Cs2SeF2Br3Cl (Fmm2)

Cs2SeF2Br3Cl was derived from Cs2SeF2Cl4 (I4/mmm) by replacing 75% of the Cl by Br in an ordered pattern.

Structure relaxed by r2SCAN in our DFT code. Also run on that structure: the hybrid HSE06 (our DFT code). Relaxed separately: PBEsol (our DFT code).

Computing times, on virtual CPUs of a shared AMD EPYC server
Method | k-points | One run
r2SCAN (our DFT code) | 5×5×5 | 81 s on 1 CPU
PBEsol (our DFT code) | 5×5×5 | 45 s on 1 CPU
r2SCAN+D3(BJ)-ATM (our DFT code) | 5×5×5 | 60 s on 1 CPU
rMS-RPBEl (VASP) | 5×5×5 | not given
DSH (VASP) | 3×3×3 | not given
HSE06 (our DFT code) | 3×3×3 | 73 s on 1 CPU
One run is the wall time to compute the 9-atom cell from scratch, at fixed geometry with those k-points, plus any analysis of its bands, orbitals and charges, which differs between methods. One run of DSH (VASP) leaves out the run for its permittivity.

A machine-learned potential finds that this structure, once disturbed, distorts and gains at least 10 meV per atom. The formation energy's elemental references include the Br2 molecule.

data_Cs2SeF2Br3Cl
_symmetry_space_group_name_H-M 'Fmm2'
_symmetry_Int_Tables_number 42
_cell_length_a 10.326
_cell_length_b 10.499
_cell_length_c 10.685
_cell_angle_alpha 90
_cell_angle_beta 90
_cell_angle_gamma 90
loop_
_atom_site_label
_atom_site_fract_x
_atom_site_fract_y
_atom_site_fract_z
F1 0 0.318 0.4953
Br1 0.2477 0 0.4996
Br2 0 0 0.2412
Cl1 0 0 0.7688
Se1 0 0 0.9975
Cs1 0.25 0.25 0.2513

Method | Band gap (eV) | Formation energy (eV/atom) | Volume per atom (Å³) | Harmonic-mean electron mass (m_e)
r2SCAN | 2.29 | −1.598 | 32.18 | 0.725
HSE06 | 2.80 | n/a | n/a | n/a
PBEsol | 2.11 | −1.518 | 30.90 | 0.648

In r2SCAN the gap is indirect; the valence edge is mainly Br p; the conduction edge is mainly Se p and Br p. rMS-RPBEl in the program VASP disagrees on the harmonic-mean electron mass, giving 1.368 m_e. The hybrid DSH in the program VASP disagrees on the band gap, giving 4.02 eV.

At 0 K, r2SCAN finds it unstable, with imaginary vibration at the zone centre (down to 31i cm⁻¹).